Relaxed structures: TiCo

Biaxial strain was applied to TiCo in the (110) plane. Positive strain is tensile. The atoms and the rest of the lattice relaxed, so that the only stress is the imposed one.

TiCo (Pm-3m), -2% biaxial strain in the (110) plane, spin-polarized, relaxed in PBEsol (our DFT code):
{"group": "Cmmm", "cell": {"a": 4.075, "b": 4.251, "c": 2.881}, "sites": [["Co", "2c", 0, 0.5, 0.5], ["Ti", "2a", 0, 0, 0]]}

TiCo (Pm-3m), -2% biaxial strain in the (110) plane, spin-polarized, relaxed in BEEF-vdW (VASP):
{"group": "Cmmm", "cell": {"a": 4.139, "b": 4.306, "c": 2.927}, "sites": [["Co", "2c", 0, 0.5, 0.5], ["Ti", "2a", 0, 0, 0]]}

TiCo (Pm-3m), -1% biaxial strain in the (110) plane, spin-polarized, relaxed in PBEsol (our DFT code):
{"group": "Cmmm", "cell": {"a": 4.116, "b": 4.203, "c": 2.911}, "sites": [["Co", "2c", 0, 0.5, 0.5], ["Ti", "2a", 0, 0, 0]]}

TiCo (Pm-3m), -1% biaxial strain in the (110) plane, spin-polarized, relaxed in BEEF-vdW (VASP):
{"group": "Cmmm", "cell": {"a": 4.181, "b": 4.264, "c": 2.957}, "sites": [["Co", "2c", 0, 0.5, 0.5], ["Ti", "2a", 0, 0, 0]]}

TiCo (Pm-3m), +1% biaxial strain in the (110) plane, spin-polarized, relaxed in PBEsol (our DFT code):
{"group": "Cmmm", "cell": {"a": 4.114, "b": 4.199, "c": 2.969}, "sites": [["Co", "2c", 0, 0.5, 0.5], ["Ti", "2a", 0, 0, 0]]}

TiCo (Pm-3m), +1% biaxial strain in the (110) plane, spin-polarized, relaxed in BEEF-vdW (VASP):
{"group": "Cmmm", "cell": {"a": 4.185, "b": 4.266, "c": 3.016}, "sites": [["Co", "2c", 0, 0.5, 0.5], ["Ti", "2a", 0, 0, 0]]}

TiCo (Pm-3m), +2% biaxial strain in the (110) plane, spin-polarized, relaxed in PBEsol (our DFT code):
{"group": "Cmmm", "cell": {"a": 4.071, "b": 4.241, "c": 2.999}, "sites": [["Co", "2c", 0, 0.5, 0.5], ["Ti", "2a", 0, 0, 0]]}

TiCo (Pm-3m), +2% biaxial strain in the (110) plane, spin-polarized, relaxed in BEEF-vdW (VASP):
{"group": "Cmmm", "cell": {"a": 4.148, "b": 4.308, "c": 3.046}, "sites": [["Co", "2c", 0, 0.5, 0.5], ["Ti", "2a", 0, 0, 0]]}

TiCo (Pm-3m), +2% biaxial strain in the (110) plane, other dimensions held, spin-polarized, relaxed in PBEsol (our DFT code):
{"group": "Cmmm", "cell": {"a": 4.158, "b": 4.241, "c": 2.999}, "sites": [["Co", "2c", 0, 0.5, 0.5], ["Ti", "2a", 0, 0, 0]]}

TiCo (Pm-3m), +2% biaxial strain in the (110) plane, other dimensions held, spin-polarized, relaxed in BEEF-vdW (VASP):
{"group": "Cmmm", "cell": {"a": 4.224, "b": 4.308, "c": 3.046}, "sites": [["Co", "2c", 0, 0.5, 0.5], ["Ti", "2a", 0, 0, 0]]}
